Relaxed structures: Ca3Ag8

In Ca3Ag8, one Ag atom in 32 (6-fold site) was replaced by Pd, In or Au. All runs used one cell of 44 atoms, in which the atoms and the lattice relaxed.

Ca3Ag8 (Im-3m), relaxed in r2SCAN (our DFT code):
{"group": "Im-3m", "cell": {"a": 9.923}, "sites": [["Ag", "8c", 0.25, 0.25, 0.25], ["Ag", "24h", 0, 0.3373, 0.3373], ["Ca", "12e", 0, 0, 0.2829]]}

Ca3Ag8 (Im-3m), relaxed in PBEsol (our DFT code):
{"group": "Im-3m", "cell": {"a": 9.81}, "sites": [["Ag", "8c", 0.25, 0.25, 0.25], ["Ag", "24h", 0, 0.3386, 0.3386], ["Ca", "12e", 0, 0, 0.2822]]}

Ca3Ag8 (Im-3m), relaxed in r2SCAN+D3(BJ)+SOC (our DFT code):
{"group": "Im-3m", "cell": {"a": 9.831}, "sites": [["Ag", "8c", 0.25, 0.25, 0.25], ["Ag", "24h", 0, 0.3388, 0.3388], ["Ca", "12e", 0, 0, 0.2805]]}

Ca3Ag8 (Im-3m), relaxed in mBEEF (VASP):
{"group": "Im-3m", "cell": {"a": 10.002}, "sites": [["Ag", "8c", 0.25, 0.25, 0.25], ["Ag", "24h", 0, 0.333, 0.333], ["Ca", "12e", 0, 0, 0.2872]]}

Ca3Ag8 (Im-3m), relaxed in HSE06 (our DFT code):
{"group": "Im-3m", "cell": {"a": 10.032}, "sites": [["Ag", "8c", 0.25, 0.25, 0.25], ["Ag", "24h", 0, 0.3382, 0.3382], ["Ca", "12e", 0, 0, 0.2837]]}

Pd substituting for Ag (6-fold site) in Ca3Ag8 (Im-3m), 1 in 32, relaxed in r2SCAN (our DFT code):
{"group": "R3m", "cell": {"a": 13.985, "c": 17.207}, "sites": [["Ag", "3a", 0, 0, 0.7421], ["Ag", "9b", 0.0005, 0.5002, 0.2507], ["Ag", "9b", 0.1048, 0.5524, 0.3943], ["Ag", "9b", 0.1057, 0.5528, 0.8935], ["Ag", "9b", 0.1684, 0.3368, 0.0838], ["Ag", "9b", 0.217, 0.1085, 0.2771], ["Ag", "9b", 0.222, 0.4439, 0.4433], ["Ag", "18c", 0.0006, 0.3381, 0.4998], ["Ag", "18c", 0.001, 0.3384, 0.9998], ["Ca", "9b", 0.0947, 0.1894, 0.4067], ["Ca", "9b", 0.0954, 0.1909, 0.9074], ["Ca", "9b", 0.183, 0.0915, 0.0975], ["Ca", "9b", 0.1869, 0.0934, 0.5957], ["Pd", "3a", 0, 0, 0.2229]]}

Pd substituting for Ag (6-fold site) in Ca3Ag8 (Im-3m), 1 in 32, relaxed in PBEsol (our DFT code):
{"group": "R3m", "cell": {"a": 13.838, "c": 16.973}, "sites": [["Ag", "3a", 0, 0, 0.7472], ["Ag", "9b", 0.1052, 0.5526, 0.3944], ["Ag", "9b", 0.1055, 0.5527, 0.8939], ["Ag", "9b", 0.1674, 0.3348, 0.5845], ["Ag", "9b", 0.1677, 0.3355, 0.0837], ["Ag", "9b", 0.2194, 0.1097, 0.2758], ["Ag", "9b", 0.2206, 0.4411, 0.4411], ["Ag", "18c", 0.0003, 0.3391, 0.5002], ["Ag", "18c", 0.0007, 0.3403, 0.0002], ["Ca", "9b", 0.0936, 0.1872, 0.4063], ["Ca", "9b", 0.095, 0.19, 0.9075], ["Ca", "9b", 0.1829, 0.0915, 0.0971], ["Ca", "9b", 0.1866, 0.0933, 0.5947], ["Pd", "3a", 0, 0, 0.2264]]}

Pd substituting for Ag (6-fold site) in Ca3Ag8 (Im-3m), 1 in 32, relaxed in r2SCAN+D3(BJ)+SOC (our DFT code):
{"group": "R3m", "cell": {"a": 13.865, "c": 17.032}, "sites": [["Ag", "3a", 0, 0, 0.7423], ["Ag", "9b", 0.0014, 0.5007, 0.2505], ["Ag", "9b", 0.1041, 0.5521, 0.3954], ["Ag", "9b", 0.1051, 0.5525, 0.8942], ["Ag", "9b", 0.1682, 0.3364, 0.0839], ["Ag", "9b", 0.2186, 0.1093, 0.276], ["Ag", "9b", 0.2213, 0.4426, 0.4423], ["Ag", "18c", 0.0004, 0.3398, 0.5], ["Ag", "18c", 0.0007, 0.3397, 0], ["Ca", "9b", 0.0936, 0.1873, 0.407], ["Ca", "9b", 0.0945, 0.1891, 0.9085], ["Ca", "9b", 0.1819, 0.0909, 0.0964], ["Ca", "9b", 0.1856, 0.0928, 0.5945], ["Pd", "3a", 0, 0, 0.2239]]}

Pd substituting for Ag (6-fold site) in Ca3Ag8 (Im-3m), 1 in 32, relaxed in mBEEF (VASP):
{"group": "R3m", "cell": {"a": 14.103, "c": 17.344}, "sites": [["Ag", "3a", 0, 0, 0.7406], ["Ag", "9b", 0.0027, 0.5013, 0.2497], ["Ag", "9b", 0.1073, 0.5536, 0.3916], ["Ag", "9b", 0.1089, 0.5544, 0.89], ["Ag", "9b", 0.168, 0.336, 0.0836], ["Ag", "9b", 0.2142, 0.1071, 0.2806], ["Ag", "9b", 0.2193, 0.1096, 0.7798], ["Ag", "18c", 0.0001, 0.334, 0.6664], ["Ag", "18c", 0.0002, 0.3326, 0.8329], ["Ca", "9b", 0.0962, 0.1923, 0.4047], ["Ca", "9b", 0.0968, 0.1936, 0.9065], ["Ca", "9b", 0.1848, 0.0924, 0.0998], ["Ca", "9b", 0.1903, 0.0952, 0.5968], ["Pd", "3a", 0, 0, 0.2273]]}

Pd substituting for Ag (6-fold site) in Ca3Ag8 (Im-3m), 1 in 32, relaxed in HSE06 (our DFT code):
{"group": "R3m", "cell": {"a": 14.132, "c": 17.382}, "sites": [["Ag", "3a", 0, 0, 0.7444], ["Ag", "9b", 0.1049, 0.5524, 0.3939], ["Ag", "9b", 0.1058, 0.5529, 0.893], ["Ag", "9b", 0.1696, 0.3393, 0.5857], ["Ag", "9b", 0.171, 0.3421, 0.0852], ["Ag", "9b", 0.2186, 0.1093, 0.2755], ["Ag", "9b", 0.2209, 0.4417, 0.4412], ["Ag", "18c", 0.0009, 0.3388, 0.5004], ["Ag", "18c", 0.0013, 0.3398, 0.0005], ["Ca", "9b", 0.094, 0.1881, 0.406], ["Ca", "9b", 0.0951, 0.1902, 0.9069], ["Ca", "9b", 0.1831, 0.0916, 0.0977], ["Ca", "9b", 0.1873, 0.0937, 0.5952], ["Pd", "3a", 0, 0, 0.2219]]}

In substituting for Ag (6-fold site) in Ca3Ag8 (Im-3m), 1 in 32, relaxed in r2SCAN (our DFT code):
{"group": "R-3m", "cell": {"a": 14.042, "c": 17.247}, "sites": [["Ag", "3b", 0, 0, 0.5], ["Ag", "9d", 0, 0.5, 0.5], ["Ag", "9e", 0, 0.5, 0], ["Ag", "18h", 0.1064, 0.5532, 0.641], ["Ag", "18h", 0.1078, 0.5539, 0.1421], ["Ag", "36i", 0.0005, 0.3384, 0.2501], ["Ca", "18h", 0.0934, 0.1868, 0.6552], ["Ca", "18h", 0.0943, 0.1887, 0.157], ["In", "3a", 0, 0, 0]]}

In substituting for Ag (6-fold site) in Ca3Ag8 (Im-3m), 1 in 32, relaxed in PBEsol (our DFT code):
{"group": "R-3m", "cell": {"a": 13.864, "c": 17.075}, "sites": [["Ag", "3b", 0, 0, 0.5], ["Ag", "9d", 0, 0.5, 0.5], ["Ag", "9e", 0, 0.5, 0], ["Ag", "18h", 0.1051, 0.5526, 0.6424], ["Ag", "18h", 0.1068, 0.5534, 0.143], ["Ag", "36i", 0.0005, 0.3398, 0.2501], ["Ca", "18h", 0.0929, 0.1859, 0.6554], ["Ca", "18h", 0.0942, 0.1884, 0.1576], ["In", "3a", 0, 0, 0]]}

In substituting for Ag (6-fold site) in Ca3Ag8 (Im-3m), 1 in 32, relaxed in r2SCAN+D3(BJ)+SOC (our DFT code):
{"group": "R-3m", "cell": {"a": 13.899, "c": 17.113}, "sites": [["Ag", "3b", 0, 0, 0.5], ["Ag", "9d", 0, 0.5, 0.5], ["Ag", "9e", 0, 0.5, 0], ["Ag", "18h", 0.1051, 0.5525, 0.6423], ["Ag", "18h", 0.1065, 0.5532, 0.1434], ["Ag", "36i", 0.0005, 0.3399, 0.2501], ["Ca", "18h", 0.0924, 0.1848, 0.6561], ["Ca", "18h", 0.0932, 0.1865, 0.1578], ["In", "3a", 0, 0, 0]]}

In substituting for Ag (6-fold site) in Ca3Ag8 (Im-3m), 1 in 32, relaxed in mBEEF (VASP):
{"group": "R-3m", "cell": {"a": 14.115, "c": 17.389}, "sites": [["Ag", "3b", 0, 0, 0.5], ["Ag", "9d", 0, 0.5, 0.5], ["Ag", "9e", 0, 0.5, 0], ["Ag", "18h", 0.1091, 0.5546, 0.6386], ["Ag", "18h", 0.1101, 0.5551, 0.1396], ["Ag", "36i", 0.0004, 0.335, 0.2502], ["Ca", "18h", 0.0941, 0.1882, 0.6546], ["Ca", "18h", 0.0952, 0.1904, 0.1566], ["In", "3a", 0, 0, 0]]}

In substituting for Ag (6-fold site) in Ca3Ag8 (Im-3m), 1 in 32, relaxed in HSE06 (our DFT code):
{"group": "R-3m", "cell": {"a": 14.186, "c": 17.397}, "sites": [["Ag", "3b", 0, 0, 0.5], ["Ag", "9d", 0, 0.5, 0.5], ["Ag", "9e", 0, 0.5, 0], ["Ag", "18h", 0.1053, 0.5527, 0.6432], ["Ag", "18h", 0.1065, 0.5532, 0.1434], ["Ag", "36i", 0.0001, 0.3402, 0.25], ["Ca", "18h", 0.0936, 0.1871, 0.6556], ["Ca", "18h", 0.0937, 0.1874, 0.1575], ["In", "3a", 0, 0, 0]]}

Au substituting for Ag (6-fold site) in Ca3Ag8 (Im-3m), 1 in 32, relaxed in r2SCAN (our DFT code):
{"group": "R3m", "cell": {"a": 13.973, "c": 17.315}, "sites": [["Ag", "3a", 0, 0, 0.7462], ["Ag", "9b", 0.0003, 0.5001, 0.2505], ["Ag", "9b", 0.1035, 0.5517, 0.8931], ["Ag", "9b", 0.1062, 0.5531, 0.3928], ["Ag", "9b", 0.168, 0.3359, 0.0835], ["Ag", "9b", 0.221, 0.1105, 0.2762], ["Ag", "9b", 0.2212, 0.4424, 0.4426], ["Ag", "18c", 0.0005, 0.3372, 0.4996], ["Ag", "18c", 0.0006, 0.3378, 0.9996], ["Au", "3a", 0, 0, 0.2249], ["Ca", "9b", 0.0946, 0.1893, 0.4066], ["Ca", "9b", 0.095, 0.1899, 0.9062], ["Ca", "9b", 0.1855, 0.0927, 0.0958], ["Ca", "9b", 0.1866, 0.0933, 0.5955]]}

Au substituting for Ag (6-fold site) in Ca3Ag8 (Im-3m), 1 in 32, relaxed in PBEsol (our DFT code):
{"group": "R3m", "cell": {"a": 13.819, "c": 17.104}, "sites": [["Ag", "3a", 0, 0, 0.7485], ["Ag", "9b", 0.1035, 0.5517, 0.8934], ["Ag", "9b", 0.1059, 0.553, 0.3932], ["Ag", "9b", 0.1668, 0.3337, 0.5838], ["Ag", "9b", 0.1674, 0.3348, 0.0833], ["Ag", "9b", 0.2203, 0.4407, 0.441], ["Ag", "9b", 0.2214, 0.4427, 0.9415], ["Ag", "18c", 0.0003, 0.339, 0.9998], ["Ag", "18c", 0.0004, 0.3384, 0.4997], ["Au", "3a", 0, 0, 0.2323], ["Ca", "9b", 0.0939, 0.1878, 0.4059], ["Ca", "9b", 0.0943, 0.1886, 0.9061], ["Ca", "9b", 0.1854, 0.0927, 0.0958], ["Ca", "9b", 0.1863, 0.0932, 0.5949]]}

Au substituting for Ag (6-fold site) in Ca3Ag8 (Im-3m), 1 in 32, relaxed in r2SCAN+D3(BJ)+SOC (our DFT code):
{"group": "R3m", "cell": {"a": 13.842, "c": 17.154}, "sites": [["Ag", "3a", 0, 0, 0.748], ["Ag", "9b", 0.1028, 0.5514, 0.8941], ["Ag", "9b", 0.1056, 0.5528, 0.3935], ["Ag", "9b", 0.1669, 0.3339, 0.5839], ["Ag", "9b", 0.1675, 0.3349, 0.0834], ["Ag", "9b", 0.2204, 0.4408, 0.4411], ["Ag", "9b", 0.2221, 0.4441, 0.9419], ["Ag", "18c", 0.0004, 0.3393, 0.9998], ["Ag", "18c", 0.0004, 0.3386, 0.4997], ["Au", "3a", 0, 0, 0.227], ["Ca", "9b", 0.0935, 0.187, 0.4069], ["Ca", "9b", 0.094, 0.1879, 0.9068], ["Ca", "9b", 0.1841, 0.092, 0.0951], ["Ca", "9b", 0.1851, 0.0925, 0.5944]]}

Au substituting for Ag (6-fold site) in Ca3Ag8 (Im-3m), 1 in 32, relaxed in mBEEF (VASP):
{"group": "R3m", "cell": {"a": 14.133, "c": 17.321}, "sites": [["Ag", "3a", 0, 0, 0.7487], ["Ag", "9b", 0.0003, 0.5001, 0.7494], ["Ag", "9b", 0.108, 0.554, 0.8897], ["Ag", "9b", 0.1104, 0.5552, 0.3888], ["Ag", "9b", 0.1685, 0.3369, 0.5846], ["Ag", "9b", 0.2165, 0.1083, 0.2801], ["Ag", "9b", 0.222, 0.111, 0.7778], ["Ag", "18c", 0.0005, 0.3322, 0.4999], ["Ag", "18c", 0.0005, 0.3326, 0.3332], ["Au", "3a", 0, 0, 0.23], ["Ca", "9b", 0.0955, 0.1911, 0.4051], ["Ca", "9b", 0.0967, 0.1934, 0.9042], ["Ca", "9b", 0.1888, 0.0944, 0.0969], ["Ca", "9b", 0.1903, 0.0951, 0.596]]}

Au substituting for Ag (6-fold site) in Ca3Ag8 (Im-3m), 1 in 32, relaxed in HSE06 (our DFT code):
{"group": "R3m", "cell": {"a": 14.154, "c": 17.375}, "sites": [["Ag", "3a", 0, 0, 0.7456], ["Ag", "9b", 0.1038, 0.5519, 0.8938], ["Ag", "9b", 0.1054, 0.5527, 0.3935], ["Ag", "9b", 0.169, 0.3379, 0.0841], ["Ag", "9b", 0.1691, 0.3383, 0.5849], ["Ag", "9b", 0.2204, 0.4409, 0.4402], ["Ag", "9b", 0.222, 0.4439, 0.9412], ["Ag", "18c", 0.0008, 0.3403, 0.9999], ["Ag", "18c", 0.0008, 0.3392, 0.5], ["Au", "3a", 0, 0, 0.2282], ["Ca", "9b", 0.094, 0.1879, 0.4063], ["Ca", "9b", 0.0947, 0.1894, 0.9065], ["Ca", "9b", 0.1855, 0.0927, 0.0957], ["Ca", "9b", 0.187, 0.0935, 0.5944]]}
